Triclinic Mg4Zr2SiGeN8 from first principles

This crystal was derived from Mg2SnSiN4 (Pc; itself made from MgSiN2 by substitution) by replacing 50% of the Si by Ge in an ordered pattern, then replacing Sn by Zr.

How was it computed?
PBEsol: plane-wave DFT (VASP), gave the structure
HSE06@PBE: hybrid DFT (GPAW), at the PBEsol geometry
SevenNet-l3i5: machine-learned potential, relaxed for itself

Computing times, on virtual CPUs of a shared server
Method | k-points | One run
PBEsol (VASP) | 5×4×5 | not given
HSE06@PBE (GPAW) | 3×2×3 | 6.3 min on 4 CPUs
SevenNet-l3i5 | n/a | 1.1 s on 1 CPU
One run is the wall time to compute the 16-atom cell from scratch, at fixed geometry with those k-points, plus any analysis of its bands, orbitals and charges, which differs between methods.

Where are the atoms?
The crystal is triclinic (P1). Its primitive cell in POSCAR format:
Mg4Zr2SiGeN8
1.0
5.6438 0.0007 -0.2191
0.0008 6.7523 0.0008
-1.3881 0.0004 5.3828
N Mg Ge Si Zr
8 4 1 1 2
Direct
0.6154 0.3779 0.3803
0.6734 0.1236 0.8932
0.1162 0.3392 0.8955
0.6131 0.62 0.8814
0.1095 0.9088 0.8519
0.1169 0.6491 0.3937
0.6538 0.8775 0.3886
0.1093 0.1033 0.3301
0.9976 0.6313 0.9964
0.9974 0.3658 0.4962
0.5009 0.1196 0.5039
0.5027 0.8833 0.0025
0.9967 0.8878 0.4918
0.9985 0.1176 0.9911
0.5002 0.361 0.0018
0.4984 0.6342 0.5014

What does the calculation predict?
Method | Band gap (eV) | Formation energy (eV/atom) | Volume per atom (Å³) | Bulk modulus (GPa)
PBEsol | 2.64 | −1.100 | 12.69 | n/a
HSE06@PBE | 3.91 | n/a | n/a | n/a
SevenNet-l3i5 | n/a | −0.990 | 13.14 | 139

In PBEsol the gap is indirect; the valence edge is mainly N p. Local-orbital PBE in the program CP2K has no result, as it failed a test of convergence.

What is known of its stability?
At 0 K, SevenNet-l3i5 finds no imaginary vibration at the zone centre.